Crystal record: Hg6AlSb (Pmm2)

The starting structure is that of Ag3Sn (Pmmn), with Sn replaced by equal parts of Al and Sb and Ag replaced by Hg in one ordered arrangement.

Structure relaxed by PBE in the program VASP. Relaxed separately: the machine-learned potential MACE-MPA-0.

Computing times, on virtual CPUs of a shared server
Method | k-points | One run
PBE (VASP) | 9×6×5 | 3.7 min on 1 CPU
MACE-MPA-0 | n/a | under 1 s on 1 CPU
One run is the wall time to compute the 8-atom cell from scratch, at fixed geometry with those k-points, plus any analysis of its bands, orbitals and charges, which differs between methods.

A machine-learned potential finds that this structure, once disturbed, distorts and gains at least 53 meV per atom. The density of states is a broadened average over interpolated bands, and can be 20% or more from the value at the Fermi level itself.

Orthorhombic, Pmm2 (No. 25), with a = 4.575 Å, b = 6.242 Å, c = 7.862 Å
Al 1a (0, 0, 0.158)
Sb 1d (1/2, 1/2, 0.666)
Hg 1c (1/2, 0, 0.615), 1b (0, 1/2, 0.405), 2g (0, 0.258, 0.876), 2h (1/2, 0.260, 0.202)

Property | Method and value
Formation energy (eV/atom) | PBE gives 0.128, MACE-MPA-0 gives 0.110
Volume per atom (Å³) | PBE gives 28.07, MACE-MPA-0 gives 27.87
Density of states at E_F (states/eV per atom) | PBE gives 0.39

It has no band gap in PBE.

At 0 K, MACE-MPA-0 finds a vibration that is very soft or unstable. In PBE it is unstable against its elements.